Relaxed structures: ScCdInO4

One point defect at a time was put into ScCdInO4: Cd vacancy; Sc-on-Cd antisite. The perfect cell has 49 atoms. Its lattice was held, and the atoms relaxed.

ScCdInO4 (R3m), relaxed in r2SCAN:
{"group": "R3m", "cell": {"a": 3.458, "c": 27.832}, "sites": [["Cd", "3a", 0, 0, 0.7759], ["In", "3a", 0, 0, 0.9941], ["O", "3a", 0, 0, 0.1407], ["O", "3a", 0, 0, 0.292], ["O", "3a", 0, 0, 0.6978], ["O", "3a", 0, 0, 0.8838], ["Sc", "3a", 0, 0, 0.2155]]}

ScCdInO4 (R3m), relaxed in r2SCAN+D3(BJ)-ATM:
{"group": "R3m", "cell": {"a": 3.451, "c": 27.769}, "sites": [["Cd", "3a", 0, 0, 0.2241], ["In", "3a", 0, 0, 0.0059], ["O", "3a", 0, 0, 0.1161], ["O", "3a", 0, 0, 0.3022], ["O", "3a", 0, 0, 0.708], ["O", "3a", 0, 0, 0.8593], ["Sc", "3a", 0, 0, 0.7845]]}

A neutral Cd vacancy in ScCdInO4 (R3m), 49-atom cell, spin-polarized, relaxed in r2SCAN:
{"group": "R3", "cell": {"a": 9.149, "c": 27.832}, "sites": [["Cd", "9b", 0.0537, 0.8082, 0.8906], ["Cd", "9b", 0.1464, 0.4207, 0.2242], ["In", "3a", 0, 0, 0.0044], ["In", "9b", 0.0481, 0.8108, 0.672], ["In", "9b", 0.1465, 0.4331, 0.0046], ["O", "3a", 0, 0, 0.1127], ["O", "3a", 0, 0, 0.3059], ["O", "3a", 0, 0, 0.7091], ["O", "3a", 0, 0, 0.8616], ["O", "9b", 0.0469, 0.8088, 0.9686], ["O", "9b", 0.0497, 0.8049, 0.3761], ["O", "9b", 0.0508, 0.8117, 0.7849], ["O", "9b", 0.0572, 0.8163, 0.527], ["O", "9b", 0.1397, 0.4273, 0.7069], ["O", "9b", 0.1447, 0.433, 0.8581], ["O", "9b", 0.1448, 0.4279, 0.1173], ["O", "9b", 0.1448, 0.4296, 0.3019], ["Sc", "3a", 0, 0, 0.7852], ["Sc", "9b", 0.0498, 0.8099, 0.4515], ["Sc", "9b", 0.1435, 0.4313, 0.7819]]}

A neutral Cd vacancy in ScCdInO4 (R3m), 49-atom cell, spin-polarized, relaxed in PBEsol:
{"group": "R3", "cell": {"a": 9.123, "c": 27.779}, "sites": [["Cd", "9b", 0.0513, 0.8073, 0.8908], ["Cd", "9b", 0.1429, 0.4203, 0.2242], ["In", "3a", 0, 0, 0.0055], ["In", "9b", 0.0485, 0.8107, 0.6722], ["In", "9b", 0.1441, 0.4299, 0.005], ["O", "3a", 0, 0, 0.1149], ["O", "3a", 0, 0, 0.3056], ["O", "3a", 0, 0, 0.7087], ["O", "3a", 0, 0, 0.8613], ["O", "9b", 0.0465, 0.8091, 0.9686], ["O", "9b", 0.0472, 0.8096, 0.7833], ["O", "9b", 0.0492, 0.807, 0.3754], ["O", "9b", 0.0527, 0.8144, 0.5269], ["O", "9b", 0.1353, 0.4184, 0.8577], ["O", "9b", 0.1408, 0.4276, 0.7077], ["O", "9b", 0.1444, 0.4296, 0.3018], ["O", "9b", 0.1455, 0.4287, 0.1162], ["Sc", "3a", 0, 0, 0.7847], ["Sc", "9b", 0.0497, 0.8109, 0.451], ["Sc", "9b", 0.1434, 0.43, 0.7842]]}

A neutral Cd vacancy in ScCdInO4 (R3m), 49-atom cell, spin-polarized, relaxed in r2SCAN+D3(BJ)-ATM:
{"group": "R3", "cell": {"a": 9.131, "c": 27.769}, "sites": [["Cd", "9b", 0.055, 0.8086, 0.8905], ["Cd", "9b", 0.1466, 0.4198, 0.2241], ["In", "3a", 0, 0, 0.0044], ["In", "9b", 0.0481, 0.8108, 0.6719], ["In", "9b", 0.1468, 0.4335, 0.0045], ["O", "3a", 0, 0, 0.1121], ["O", "3a", 0, 0, 0.3056], ["O", "3a", 0, 0, 0.7092], ["O", "3a", 0, 0, 0.8617], ["O", "9b", 0.047, 0.8089, 0.9685], ["O", "9b", 0.0497, 0.8049, 0.3762], ["O", "9b", 0.0512, 0.8119, 0.7851], ["O", "9b", 0.0584, 0.8168, 0.5272], ["O", "9b", 0.1393, 0.427, 0.7069], ["O", "9b", 0.1448, 0.4278, 0.1176], ["O", "9b", 0.1449, 0.4296, 0.3019], ["O", "9b", 0.1474, 0.4369, 0.8582], ["Sc", "3a", 0, 0, 0.7853], ["Sc", "9b", 0.0499, 0.8099, 0.4516], ["Sc", "9b", 0.1435, 0.4316, 0.7817]]}

A neutral Sc-on-Cd antisite in ScCdInO4 (R3m), 49-atom cell, relaxed in r2SCAN:
{"group": "R3", "cell": {"a": 9.149, "c": 27.832}, "sites": [["Cd", "9b", 0.0469, 0.8102, 0.891], ["Cd", "9b", 0.1437, 0.4308, 0.2242], ["In", "3a", 0, 0, 0.0052], ["In", "9b", 0.0468, 0.8086, 0.6723], ["In", "9b", 0.1428, 0.4285, 0.0044], ["O", "3a", 0, 0, 0.1199], ["O", "3a", 0, 0, 0.2937], ["O", "3a", 0, 0, 0.7085], ["O", "3a", 0, 0, 0.8589], ["O", "9b", 0.0464, 0.8144, 0.3742], ["O", "9b", 0.0476, 0.8087, 0.5256], ["O", "9b", 0.048, 0.8095, 0.9691], ["O", "9b", 0.0481, 0.8091, 0.7837], ["O", "9b", 0.1409, 0.427, 0.1178], ["O", "9b", 0.1419, 0.4284, 0.3025], ["O", "9b", 0.1446, 0.43, 0.7089], ["O", "9b", 0.1551, 0.4439, 0.8619], ["Sc", "3a", 0, 0, 0.2196], ["Sc", "3a", 0, 0, 0.7842], ["Sc", "9b", 0.0469, 0.8095, 0.4509], ["Sc", "9b", 0.143, 0.4284, 0.7836]]}

A neutral Sc-on-Cd antisite in ScCdInO4 (R3m), 49-atom cell, relaxed in PBEsol:
{"group": "R3", "cell": {"a": 9.123, "c": 27.779}, "sites": [["Cd", "9b", 0.047, 0.8101, 0.891], ["Cd", "9b", 0.1438, 0.4307, 0.2243], ["In", "3a", 0, 0, 0.0052], ["In", "9b", 0.0469, 0.8087, 0.6722], ["In", "9b", 0.143, 0.4288, 0.0042], ["O", "3a", 0, 0, 0.1201], ["O", "3a", 0, 0, 0.2935], ["O", "3a", 0, 0, 0.7087], ["O", "3a", 0, 0, 0.859], ["O", "9b", 0.0464, 0.8142, 0.3744], ["O", "9b", 0.0478, 0.8089, 0.5256], ["O", "9b", 0.0479, 0.8095, 0.9689], ["O", "9b", 0.0481, 0.8091, 0.7837], ["O", "9b", 0.1411, 0.4272, 0.1178], ["O", "9b", 0.142, 0.4284, 0.3023], ["O", "9b", 0.1445, 0.43, 0.7091], ["O", "9b", 0.1549, 0.4437, 0.8618], ["Sc", "3a", 0, 0, 0.2196], ["Sc", "3a", 0, 0, 0.7843], ["Sc", "9b", 0.0469, 0.8095, 0.451], ["Sc", "9b", 0.1429, 0.4283, 0.7837]]}

A neutral Sc-on-Cd antisite in ScCdInO4 (R3m), 49-atom cell, relaxed in r2SCAN+D3(BJ)-ATM:
{"group": "R3", "cell": {"a": 9.131, "c": 27.769}, "sites": [["Cd", "9b", 0.0469, 0.8102, 0.8911], ["Cd", "9b", 0.1437, 0.431, 0.2243], ["In", "3a", 0, 0, 0.0052], ["In", "9b", 0.0468, 0.8087, 0.6723], ["In", "9b", 0.1428, 0.4285, 0.0043], ["O", "3a", 0, 0, 0.12], ["O", "3a", 0, 0, 0.2937], ["O", "3a", 0, 0, 0.7084], ["O", "3a", 0, 0, 0.8589], ["O", "9b", 0.0464, 0.8144, 0.3742], ["O", "9b", 0.0475, 0.8086, 0.5256], ["O", "9b", 0.0479, 0.8095, 0.9691], ["O", "9b", 0.0481, 0.8091, 0.7836], ["O", "9b", 0.1409, 0.4271, 0.1178], ["O", "9b", 0.142, 0.4284, 0.3025], ["O", "9b", 0.1446, 0.4301, 0.7089], ["O", "9b", 0.1548, 0.4436, 0.8619], ["Sc", "3a", 0, 0, 0.2196], ["Sc", "3a", 0, 0, 0.7842], ["Sc", "9b", 0.0468, 0.8095, 0.4509], ["Sc", "9b", 0.1429, 0.4283, 0.7836]]}
